Relaxed structures: Li2NbVS4

In Li2NbVS4, every Li atom was replaced by Na or K. Each began in the structure of Li2NbVS4, and the atoms and the lattice relaxed within its symmetry.

Li2NbVS4 (P-6m2), relaxed in LDA (GPAW):
{"group": "P-6m2", "cell": {"a": 3.243, "c": 12.582}, "sites": [["Li", "2g", 0, 0, 0.2546], ["Nb", "1a", 0, 0, 0], ["S", "2h", "1/3", "2/3", 0.1251], ["S", "2i", "2/3", "1/3", 0.3864], ["V", "1b", 0, 0, 0.5]]}

K2NbVS4 (P-6m2), relaxed in LDA (GPAW):
{"group": "P-6m2", "cell": {"a": 3.328, "c": 15.108}, "sites": [["K", "2g", 0, 0, 0.2539], ["Nb", "1a", 0, 0, 0], ["S", "2h", "1/3", "2/3", 0.1016], ["S", "2i", "2/3", "1/3", 0.4071], ["V", "1b", 0, 0, 0.5]]}
